Relaxed structures: ScAl5B2N8

In ScAl5B2N8, every Al atom was replaced by Ga or In. Each began in the structure of ScAl5B2N8, and the atoms and the lattice relaxed within its symmetry.

ScAl5B2N8 (P3m1), unstable to distortion according to a learned potential, relaxed in PBEsol (VASP):
{"group": "P3m1", "cell": {"a": 3.037, "c": 19.648}, "sites": [["Al", "1b", "1/3", "2/3", 0.2414], ["Al", "1b", "1/3", "2/3", 0.4992], ["Al", "1b", "1/3", "2/3", 0.7567], ["Al", "1c", "2/3", "1/3", 0.3704], ["Al", "1c", "2/3", "1/3", 0.628], ["B", "1c", "2/3", "1/3", 0.1339], ["B", "1c", "2/3", "1/3", 0.8792], ["N", "1b", "1/3", "2/3", 0.1086], ["N", "1b", "1/3", "2/3", 0.3374], ["N", "1b", "1/3", "2/3", 0.5951], ["N", "1b", "1/3", "2/3", 0.8538], ["N", "1c", "2/3", "1/3", 0.2109], ["N", "1c", "2/3", "1/3", 0.4664], ["N", "1c", "2/3", "1/3", 0.724], ["N", "1c", "2/3", "1/3", 0.9548], ["Sc", "1b", "1/3", "2/3", 0.0003]]}

ScAl5B2N8 (P3m1), unstable to distortion according to a learned potential, relaxed in r2SCAN (VASP):
{"group": "P3m1", "cell": {"a": 3.039, "c": 19.625}, "sites": [["Al", "1b", "1/3", "2/3", 0.2421], ["Al", "1b", "1/3", "2/3", 0.499], ["Al", "1b", "1/3", "2/3", 0.7558], ["Al", "1c", "2/3", "1/3", 0.3707], ["Al", "1c", "2/3", "1/3", 0.6274], ["B", "1c", "2/3", "1/3", 0.1351], ["B", "1c", "2/3", "1/3", 0.8787], ["N", "1b", "1/3", "2/3", 0.1092], ["N", "1b", "1/3", "2/3", 0.338], ["N", "1b", "1/3", "2/3", 0.5948], ["N", "1b", "1/3", "2/3", 0.8526], ["N", "1c", "2/3", "1/3", 0.212], ["N", "1c", "2/3", "1/3", 0.4665], ["N", "1c", "2/3", "1/3", 0.7233], ["N", "1c", "2/3", "1/3", 0.9544], ["Sc", "1b", "1/3", "2/3", 0.0003]]}

ScAl5B2N8 (P3m1), unstable to distortion according to a learned potential, relaxed in LAK (VASP):
{"group": "P3m1", "cell": {"a": 3.052, "c": 19.713}, "sites": [["Al", "1b", "1/3", "2/3", 0.2426], ["Al", "1b", "1/3", "2/3", 0.4988], ["Al", "1b", "1/3", "2/3", 0.7552], ["Al", "1c", "2/3", "1/3", 0.3708], ["Al", "1c", "2/3", "1/3", 0.627], ["B", "1c", "2/3", "1/3", 0.1358], ["B", "1c", "2/3", "1/3", 0.8786], ["N", "1b", "1/3", "2/3", 0.1097], ["N", "1b", "1/3", "2/3", 0.3383], ["N", "1b", "1/3", "2/3", 0.5945], ["N", "1b", "1/3", "2/3", 0.852], ["N", "1c", "2/3", "1/3", 0.2127], ["N", "1c", "2/3", "1/3", 0.4664], ["N", "1c", "2/3", "1/3", 0.7228], ["N", "1c", "2/3", "1/3", 0.9543], ["Sc", "1b", "1/3", "2/3", 0.0006]]}

ScAl5B2N8 (P3m1), unstable to distortion according to a learned potential, relaxed in TM (VASP):
{"group": "P3m1", "cell": {"a": 3.034, "c": 19.663}, "sites": [["Al", "1b", "1/3", "2/3", 0.2422], ["Al", "1b", "1/3", "2/3", 0.4991], ["Al", "1b", "1/3", "2/3", 0.7559], ["Al", "1c", "2/3", "1/3", 0.3708], ["Al", "1c", "2/3", "1/3", 0.6276], ["B", "1c", "2/3", "1/3", 0.135], ["B", "1c", "2/3", "1/3", 0.8783], ["N", "1b", "1/3", "2/3", 0.1096], ["N", "1b", "1/3", "2/3", 0.3379], ["N", "1b", "1/3", "2/3", 0.5948], ["N", "1b", "1/3", "2/3", 0.8526], ["N", "1c", "2/3", "1/3", 0.2119], ["N", "1c", "2/3", "1/3", 0.4664], ["N", "1c", "2/3", "1/3", 0.7233], ["N", "1c", "2/3", "1/3", 0.9539], ["Sc", "1b", "1/3", "2/3", 0.0007]]}

ScGa5B2N8 (P3m1), unstable to distortion according to a learned potential, relaxed in PBEsol (VASP):
{"group": "P3m1", "cell": {"a": 3.085, "c": 20.138}, "sites": [["B", "1c", "2/3", "1/3", 0.1295], ["B", "1c", "2/3", "1/3", 0.8832], ["Ga", "1b", "1/3", "2/3", 0.2388], ["Ga", "1b", "1/3", "2/3", 0.5003], ["Ga", "1b", "1/3", "2/3", 0.7617], ["Ga", "1c", "2/3", "1/3", 0.3696], ["Ga", "1c", "2/3", "1/3", 0.631], ["N", "1b", "1/3", "2/3", 0.1043], ["N", "1b", "1/3", "2/3", 0.3346], ["N", "1b", "1/3", "2/3", 0.596], ["N", "1b", "1/3", "2/3", 0.8584], ["N", "1c", "2/3", "1/3", 0.2047], ["N", "1c", "2/3", "1/3", 0.4653], ["N", "1c", "2/3", "1/3", 0.7267], ["N", "1c", "2/3", "1/3", 0.9564], ["Sc", "1b", "1/3", "2/3", 0.9995]]}

ScGa5B2N8 (P3m1), unstable to distortion according to a learned potential, relaxed in r2SCAN (VASP):
{"group": "P3m1", "cell": {"a": 3.099, "c": 20.162}, "sites": [["B", "1c", "2/3", "1/3", 0.1302], ["B", "1c", "2/3", "1/3", 0.8836], ["Ga", "1b", "1/3", "2/3", 0.2386], ["Ga", "1b", "1/3", "2/3", 0.5], ["Ga", "1b", "1/3", "2/3", 0.7616], ["Ga", "1c", "2/3", "1/3", 0.3693], ["Ga", "1c", "2/3", "1/3", 0.6308], ["N", "1b", "1/3", "2/3", 0.1045], ["N", "1b", "1/3", "2/3", 0.3344], ["N", "1b", "1/3", "2/3", 0.5959], ["N", "1b", "1/3", "2/3", 0.8583], ["N", "1c", "2/3", "1/3", 0.2049], ["N", "1c", "2/3", "1/3", 0.4651], ["N", "1c", "2/3", "1/3", 0.7267], ["N", "1c", "2/3", "1/3", 0.9565], ["Sc", "1b", "1/3", "2/3", 0.9993]]}

ScIn5B2N8 (P3m1), unstable to distortion according to a learned potential, relaxed in PBEsol (VASP):
{"group": "P3m1", "cell": {"a": 3.361, "c": 21.419}, "sites": [["B", "1c", "2/3", "1/3", 0.1176], ["B", "1c", "2/3", "1/3", 0.9005], ["In", "1b", "1/3", "2/3", 0.2229], ["In", "1b", "1/3", "2/3", 0.5003], ["In", "1b", "1/3", "2/3", 0.7775], ["In", "1c", "2/3", "1/3", 0.3617], ["In", "1c", "2/3", "1/3", 0.6389], ["N", "1b", "1/3", "2/3", 0.0936], ["N", "1b", "1/3", "2/3", 0.322], ["N", "1b", "1/3", "2/3", 0.5994], ["N", "1b", "1/3", "2/3", 0.8777], ["N", "1c", "2/3", "1/3", 0.1858], ["N", "1c", "2/3", "1/3", 0.4608], ["N", "1c", "2/3", "1/3", 0.7379], ["N", "1c", "2/3", "1/3", 0.9671], ["Sc", "1b", "1/3", "2/3", 0.9964]]}

ScIn5B2N8 (P3m1), unstable to distortion according to a learned potential, relaxed in r2SCAN (VASP):
{"group": "P3m1", "cell": {"a": 3.387, "c": 21.397}, "sites": [["B", "1c", "2/3", "1/3", 0.1186], ["B", "1c", "2/3", "1/3", 0.9011], ["In", "1b", "1/3", "2/3", 0.2223], ["In", "1b", "1/3", "2/3", 0.4998], ["In", "1b", "1/3", "2/3", 0.7771], ["In", "1c", "2/3", "1/3", 0.3612], ["In", "1c", "2/3", "1/3", 0.6385], ["N", "1b", "1/3", "2/3", 0.094], ["N", "1b", "1/3", "2/3", 0.322], ["N", "1b", "1/3", "2/3", 0.5994], ["N", "1b", "1/3", "2/3", 0.8776], ["N", "1c", "2/3", "1/3", 0.1864], ["N", "1c", "2/3", "1/3", 0.4608], ["N", "1c", "2/3", "1/3", 0.738], ["N", "1c", "2/3", "1/3", 0.9673], ["Sc", "1b", "1/3", "2/3", 0.9961]]}

ScIn5B2N8 (P3m1), unstable to distortion according to a learned potential, relaxed in LAK (VASP):
{"group": "P3m1", "cell": {"a": 3.441, "c": 21.473}, "sites": [["B", "1c", "2/3", "1/3", 0.1185], ["B", "1c", "2/3", "1/3", 0.9027], ["In", "1b", "1/3", "2/3", 0.2204], ["In", "1b", "1/3", "2/3", 0.4992], ["In", "1b", "1/3", "2/3", 0.7775], ["In", "1c", "2/3", "1/3", 0.3599], ["In", "1c", "2/3", "1/3", 0.6384], ["N", "1b", "1/3", "2/3", 0.0939], ["N", "1b", "1/3", "2/3", 0.3212], ["N", "1b", "1/3", "2/3", 0.5999], ["N", "1b", "1/3", "2/3", 0.8786], ["N", "1c", "2/3", "1/3", 0.1861], ["N", "1c", "2/3", "1/3", 0.4606], ["N", "1c", "2/3", "1/3", 0.739], ["N", "1c", "2/3", "1/3", 0.9686], ["Sc", "1b", "1/3", "2/3", 0.9954]]}

ScIn5B2N8 (P3m1), unstable to distortion according to a learned potential, relaxed in TM (VASP):
{"group": "P3m1", "cell": {"a": 3.373, "c": 21.507}, "sites": [["B", "1c", "2/3", "1/3", 0.1179], ["B", "1c", "2/3", "1/3", 0.9008], ["In", "1b", "1/3", "2/3", 0.2224], ["In", "1b", "1/3", "2/3", 0.5002], ["In", "1b", "1/3", "2/3", 0.778], ["In", "1c", "2/3", "1/3", 0.3613], ["In", "1c", "2/3", "1/3", 0.639], ["N", "1b", "1/3", "2/3", 0.0941], ["N", "1b", "1/3", "2/3", 0.3214], ["N", "1b", "1/3", "2/3", 0.5992], ["N", "1b", "1/3", "2/3", 0.8781], ["N", "1c", "2/3", "1/3", 0.1855], ["N", "1c", "2/3", "1/3", 0.4603], ["N", "1c", "2/3", "1/3", 0.738], ["N", "1c", "2/3", "1/3", 0.967], ["Sc", "1b", "1/3", "2/3", 0.9967]]}

ScGa5B2N8 (P3m1), held on the lattice of ScAl5B2N8, relaxed in HSE06 (VASP):
{"group": "P3m1", "cell": {"a": 3.033, "c": 19.59}, "sites": [["B", "1c", "2/3", "1/3", 0.1291], ["B", "1c", "2/3", "1/3", 0.8826], ["Ga", "1b", "1/3", "2/3", 0.2385], ["Ga", "1b", "1/3", "2/3", 0.5001], ["Ga", "1b", "1/3", "2/3", 0.7616], ["Ga", "1c", "2/3", "1/3", 0.3694], ["Ga", "1c", "2/3", "1/3", 0.6308], ["N", "1b", "1/3", "2/3", 0.1047], ["N", "1b", "1/3", "2/3", 0.3347], ["N", "1b", "1/3", "2/3", 0.5962], ["N", "1b", "1/3", "2/3", 0.8586], ["N", "1c", "2/3", "1/3", 0.205], ["N", "1c", "2/3", "1/3", 0.4655], ["N", "1c", "2/3", "1/3", 0.7269], ["N", "1c", "2/3", "1/3", 0.9567], ["Sc", "1b", "1/3", "2/3", 0.9995]]}

ScGa5B2N8 (P3m1), held on the lattice of ScAl5B2N8, relaxed in PBEsol (VASP):
{"group": "P3m1", "cell": {"a": 3.037, "c": 19.648}, "sites": [["B", "1c", "2/3", "1/3", 0.1286], ["B", "1c", "2/3", "1/3", 0.8825], ["Ga", "1b", "1/3", "2/3", 0.2387], ["Ga", "1b", "1/3", "2/3", 0.5002], ["Ga", "1b", "1/3", "2/3", 0.7617], ["Ga", "1c", "2/3", "1/3", 0.3695], ["Ga", "1c", "2/3", "1/3", 0.6309], ["N", "1b", "1/3", "2/3", 0.1047], ["N", "1b", "1/3", "2/3", 0.3347], ["N", "1b", "1/3", "2/3", 0.5962], ["N", "1b", "1/3", "2/3", 0.8587], ["N", "1c", "2/3", "1/3", 0.2047], ["N", "1c", "2/3", "1/3", 0.4655], ["N", "1c", "2/3", "1/3", 0.7269], ["N", "1c", "2/3", "1/3", 0.9566], ["Sc", "1b", "1/3", "2/3", 0.9998]]}

ScGa5B2N8 (P3m1), held on the lattice of ScAl5B2N8, relaxed in r2SCAN (VASP):
{"group": "P3m1", "cell": {"a": 3.039, "c": 19.626}, "sites": [["B", "1c", "2/3", "1/3", 0.1292], ["B", "1c", "2/3", "1/3", 0.8826], ["Ga", "1b", "1/3", "2/3", 0.2387], ["Ga", "1b", "1/3", "2/3", 0.5001], ["Ga", "1b", "1/3", "2/3", 0.7615], ["Ga", "1c", "2/3", "1/3", 0.3695], ["Ga", "1c", "2/3", "1/3", 0.6308], ["N", "1b", "1/3", "2/3", 0.1048], ["N", "1b", "1/3", "2/3", 0.3347], ["N", "1b", "1/3", "2/3", 0.5961], ["N", "1b", "1/3", "2/3", 0.8585], ["N", "1c", "2/3", "1/3", 0.2049], ["N", "1c", "2/3", "1/3", 0.4655], ["N", "1c", "2/3", "1/3", 0.7268], ["N", "1c", "2/3", "1/3", 0.9565], ["Sc", "1b", "1/3", "2/3", 0.9998]]}

ScGa5B2N8 (P3m1), held on the lattice of ScAl5B2N8, relaxed in TM (VASP):
{"group": "P3m1", "cell": {"a": 3.035, "c": 19.662}, "sites": [["B", "1c", "2/3", "1/3", 0.1288], ["B", "1c", "2/3", "1/3", 0.8819], ["Ga", "1b", "1/3", "2/3", 0.2387], ["Ga", "1b", "1/3", "2/3", 0.5004], ["Ga", "1b", "1/3", "2/3", 0.7616], ["Ga", "1c", "2/3", "1/3", 0.3699], ["Ga", "1c", "2/3", "1/3", 0.6314], ["N", "1b", "1/3", "2/3", 0.105], ["N", "1b", "1/3", "2/3", 0.3347], ["N", "1b", "1/3", "2/3", 0.5963], ["N", "1b", "1/3", "2/3", 0.8584], ["N", "1c", "2/3", "1/3", 0.2046], ["N", "1c", "2/3", "1/3", 0.4656], ["N", "1c", "2/3", "1/3", 0.727], ["N", "1c", "2/3", "1/3", 0.9558], ["Sc", "1b", "1/3", "2/3", 0.9999]]}
